Relaxed structures: Rb5H3Cl2

Films of Rb5H3Cl2 with (100) faces were cut to different thicknesses. Each has the bulk's composition, and bare surfaces. Indices refer to the conventional cell of the ordered crystal (C2/m). The in-plane lattice was held at the bulk's, and all atoms relaxed.

The (100) surface of Rb5H3Cl2 (C2/m), 6.2 Å film, relaxed in HSE06:
10
Lattice="4.421 0 0 0 11.1925 0 0 0 17.9074" pbc="T T F"
Rb 0 10.12 6.746
Cl 0 5.059 7.126
H 2.211 9.287 7.622
Rb 2.211 2.949 7.763
H 0 1.1 8.954
Rb 2.211 6.696 8.954
Rb 2.211 10.443 10.145
H 2.211 4.105 10.285
Cl 0 8.333 10.781
Rb 0 3.272 11.161

The (100) surface of Rb5H3Cl2 (C2/m), 6.2 Å film, relaxed in PBEsol:
10
Lattice="4.3366 0 0 0 11.0093 0 0 0 17.9074" pbc="T T F"
Rb 0 9.977 6.787
Cl 0 4.981 7.154
H 2.168 9.136 7.685
Rb 2.168 2.884 7.754
H 0 1.082 8.954
Rb 2.168 6.587 8.954
H 2.168 4.037 10.222
Rb 2.168 10.289 10.154
Cl 0 8.192 10.753
Rb 0 3.196 11.12

The (100) surface of Rb5H3Cl2 (C2/m), 6.2 Å film, relaxed in r2SCAN:
10
Lattice="4.3802 0 0 0 11.1412 0 0 0 17.9074" pbc="T T F"
Rb 0 10.095 6.727
Cl 0 5.058 7.107
H 2.19 9.244 7.643
Rb 2.19 2.933 7.754
H 0 1.095 8.954
Rb 2.19 6.665 8.954
Rb 2.19 10.398 10.153
H 2.19 4.087 10.265
Cl 0 8.273 10.8
Rb 0 3.236 11.18

The (100) surface of Rb5H3Cl2 (C2/m), 12.5 Å film, relaxed in HSE06:
20
Lattice="4.421 0 0 0 11.1925 0 0 0 24.1429" pbc="T T F"
Rb 0 10.171 6.631
Cl 0 4.967 6.973
H 2.211 9.203 7.557
Rb 2.211 2.91 7.946
Rb 2.211 6.601 8.656
H 0 0.924 8.757
Rb 2.211 10.455 10.12
H 2.211 4.215 10.423
Cl 0 8.145 11.038
Rb 0 2.839 11.501
Rb 2.211 6.057 12.642
Cl 2.211 0.751 13.104
H 0 4.681 13.72
Rb 0 9.633 14.023
H 2.211 7.972 15.386
Rb 0 2.295 15.487
Rb 0 5.986 16.197
H 0 10.885 16.586
Cl 2.211 3.928 17.169
Rb 2.211 9.917 17.512

The (100) surface of Rb5H3Cl2 (C2/m), 12.5 Å film, relaxed in PBEsol:
20
Lattice="4.3366 0 0 0 11.0093 0 0 0 24.1429" pbc="T T F"
Rb 0 10.006 6.698
Cl 0 4.898 7.05
H 2.168 9.054 7.651
Rb 2.168 2.858 8.003
Rb 2.168 6.493 8.73
H 0 0.905 8.817
Rb 2.168 10.291 10.16
H 2.168 4.149 10.447
Cl 0 8.004 11.042
Rb 0 2.778 11.51
Rb 2.168 5.972 12.633
Cl 2.168 0.746 13.101
H 0 4.601 13.696
Rb 0 9.469 13.983
H 2.168 7.846 15.325
Rb 0 2.257 15.413
Rb 0 5.893 16.139
H 0 10.706 16.492
Cl 2.168 3.852 17.093
Rb 2.168 9.753 17.444

The (100) surface of Rb5H3Cl2 (C2/m), 12.5 Å film, relaxed in r2SCAN:
20
Lattice="4.3802 0 0 0 11.1412 0 0 0 24.1429" pbc="T T F"
Rb 0 10.153 6.615
Cl 0 4.962 6.976
H 2.19 9.171 7.579
Rb 2.19 2.903 7.959
Rb 2.19 6.58 8.694
H 0 0.927 8.78
Rb 2.19 10.418 10.131
H 2.19 4.202 10.43
Cl 0 8.103 11.028
Rb 0 2.803 11.51
Rb 2.19 6.052 12.633
Cl 2.19 0.752 13.115
H 0 4.653 13.713
Rb 0 9.578 14.012
Rb 0 2.275 15.449
H 2.19 7.928 15.363
Rb 0 5.952 16.184
H 0 10.825 16.564
Cl 2.19 3.893 17.167
Rb 2.19 9.843 17.528

The (100) surface of Rb5H3Cl2 (C2/m), 18.7 Å film, relaxed in HSE06:
30
Lattice="4.421 0 0 0 11.1925 0 0 0 30.3783" pbc="T T F"
Rb 0 8.328 6.033
Cl 0 5.281 6.894
H 2.211 8.993 7.281
Rb 2.211 2.949 7.862
H 0 1.228 8.901
Rb 2.211 6.61 8.996
Rb 2.211 10.546 9.768
H 2.211 4.251 10.4
Cl 0 8.159 10.974
Rb 0 2.819 11.401
Rb 2.211 6.052 12.775
Cl 2.211 0.747 12.984
H 0 4.639 13.799
Rb 0 9.607 14.004
Rb 0 2.2 15.189
H 2.211 7.796 15.189
Rb 0 5.985 16.374
H 0 10.953 16.58
Cl 2.211 3.652 17.394
Rb 2.211 9.54 17.603
Rb 0 1.58 18.978
Cl 0 7.433 19.404
H 2.211 0.148 19.978
Rb 2.211 5.046 20.61
Rb 2.211 8.982 21.382
H 0 3.171 21.477
Rb 2.211 1.45 22.516
H 2.211 6.599 23.097
Cl 0 10.31 23.484
Rb 0 7.263 24.346

The (100) surface of Rb5H3Cl2 (C2/m), 18.7 Å film, relaxed in PBEsol:
30
Lattice="4.3366 0 0 0 11.0093 0 0 0 30.3783" pbc="T T F"
Rb 0 8.196 6.141
Cl 0 5.198 7.013
H 2.168 8.857 7.404
Rb 2.168 2.898 7.962
H 0 1.205 9.001
Rb 2.168 6.507 9.078
Rb 2.168 10.371 9.862
H 2.168 4.178 10.462
Cl 0 8.031 11.034
Rb 0 2.762 11.467
Rb 2.168 5.973 12.787
Cl 2.168 0.732 13.025
H 0 4.569 13.811
Rb 0 9.446 14.027
Rb 0 2.164 15.189
H 2.168 7.668 15.189
Rb 0 5.89 16.351
H 0 10.768 16.567
Cl 2.168 3.595 17.353
Rb 2.168 9.363 17.592
Rb 0 1.565 18.911
Cl 0 7.306 19.344
H 2.168 0.149 19.916
Rb 2.168 4.965 20.517
Rb 2.168 8.83 21.3
H 0 3.123 21.378
Rb 2.168 1.43 22.416
H 2.168 6.48 22.974
Cl 0 10.138 23.365
Rb 0 7.141 24.237

The (100) surface of Rb5H3Cl2 (C2/m), 18.7 Å film, relaxed in r2SCAN:
30
Lattice="4.3802 0 0 0 11.1412 0 0 0 30.3783" pbc="T T F"
Rb 0 8.296 6.055
Cl 0 5.257 6.929
H 2.19 8.972 7.336
Rb 2.19 2.927 7.895
H 0 1.216 8.947
Rb 2.19 6.586 9.021
Rb 2.19 10.496 9.831
H 2.19 4.233 10.425
Cl 0 8.127 11.003
Rb 0 2.792 11.447
Rb 2.19 6.059 12.753
Cl 2.19 0.736 13.006
H 0 4.624 13.796
Rb 0 9.559 14.023
Rb 0 2.19 15.189
H 2.19 7.76 15.189
Rb 0 5.961 16.355
H 0 10.897 16.582
Cl 2.19 3.643 17.373
Rb 2.19 9.462 17.626
Rb 0 1.587 18.931
Cl 0 7.393 19.376
H 2.19 0.146 19.953
Rb 2.19 5.024 20.547
H 0 3.163 21.431
Rb 2.19 8.934 21.357
Rb 2.19 1.452 22.483
H 2.19 6.548 23.043
Cl 0 10.264 23.449
Rb 0 7.225 24.323
